Trigonal Nb3CP2 from first principles

Nb3CP2 was built from Nb3CN2 (P-3m1; itself made from NbN by substitution) by replacing N by P.

How was it computed?
VASP relaxed the cell in PBEsol, with PBE PAW potentials (C, P, Nb_sv), a 520 eV cutoff, Gaussian smearing of 0.1 eV. A copy was also relaxed with the machine-learned potential MACE-MPA-0.

Computing times, on virtual CPUs of a shared server
Method | k-points | One run
PBEsol (VASP) | 12×12×4 | 82 s on 1 CPU
r2SCAN (VASP) | 12×12×4 | 3.5 min on 1 CPU
MACE-MPA-0 | n/a | under 1 s on 1 CPU
One run is the wall time to compute the 6-atom cell from scratch, at fixed geometry with those k-points, plus any analysis of its bands, orbitals and charges, which differs between methods.

A machine-learned potential finds that this structure, once disturbed, distorts and gains at least 24 meV per atom. The density of states is a broadened average over interpolated bands, and can be 20% or more from the value at the Fermi level itself. The formation energy's elemental references include diamond-cubic C and orthorhombic P.

Where are the atoms?
The crystal is trigonal, P-3m1 (No. 164), with a = 3.290 Å, c = 9.109 Å. Its sites are C 1a (0, 0, 0); P 2d (1/3, 2/3, 0.318); Nb 1b (0, 0, 1/2), 2d (2/3, 1/3, 0.123).

What is known of its stability?
At 0 K, MACE-MPA-0 finds it unstable, with imaginary vibration in a supercell of 24 atoms (down to 102i cm⁻¹).

What does the calculation predict?
Property | Method and value
Formation energy (eV/atom) | PBEsol gives −0.686, MACE-MPA-0 gives −0.608
Volume per atom (Å³) | PBEsol gives 14.23, MACE-MPA-0 gives 14.62
Bulk modulus (GPa) | MACE-MPA-0 gives 159
Density of states at E_F (states/eV per atom) | PBEsol gives 0.52

It has no band gap in PBEsol, and the states at the Fermi level are mainly Nb d.